Relaxed structures: CdAs2

In CdAs2, a fraction x of the Cd atoms was replaced by Hg. Every composition used one cell of 12 atoms with 4 of these sites, and the atoms and the lattice relaxed.

CdAs2 (I4122), relaxed in r2SCAN (VASP):
{"group": "I4_122", "cell": {"a": 8.053, "c": 4.71}, "sites": [["As", "8f", 0.062, 0.25, 0.625], ["Cd", "4a", 0, 0, 0]]}

Cd3HgAs8 (C222), relaxed in PBEsol (Quantum ESPRESSO):
{"group": "C222", "cell": {"a": 11.254, "b": 11.285, "c": 4.696}, "sites": [["As", "8l", 0.0956, 0.1553, 0.3742], ["As", "8l", 0.0959, 0.3463, 0.1254], ["Cd", "2c", 0, 0.5, 0.5], ["Cd", "4k", 0.25, 0.25, 0.7521], ["Hg", "2a", 0, 0, 0]]}

CdHgAs4 (F222), relaxed in r2SCAN (VASP):
{"group": "F222", "cell": {"a": 4.746, "b": 11.392, "c": 11.434}, "sites": [["As", "16k", 0.1242, 0.1563, 0.5932], ["Cd", "4a", 0, 0, 0], ["Hg", "4c", 0.25, 0.25, 0.25]]}

CdHgAs4 (F222), relaxed in PBEsol (Quantum ESPRESSO):
{"group": "F222", "cell": {"a": 4.707, "b": 11.261, "c": 11.324}, "sites": [["As", "16k", 0.1238, 0.1545, 0.595], ["Cd", "4a", 0, 0, 0], ["Hg", "4c", 0.25, 0.25, 0.25]]}

CdHg3As8 (C222), relaxed in PBEsol (Quantum ESPRESSO):
{"group": "C222", "cell": {"a": 11.26, "b": 11.291, "c": 4.744}, "sites": [["As", "8l", 0.154, 0.0951, 0.6244], ["As", "8l", 0.1554, 0.405, 0.8753], ["Cd", "2a", 0, 0, 0], ["Hg", "2c", 0, 0.5, 0.5], ["Hg", "4k", 0.25, 0.25, 0.2518]]}

HgAs2 (I4122), relaxed in PBEsol (Quantum ESPRESSO):
{"group": "I4_122", "cell": {"a": 7.973, "c": 4.769}, "sites": [["As", "8f", 0.0601, 0.25, 0.625], ["Hg", "4a", 0, 0, 0]]}
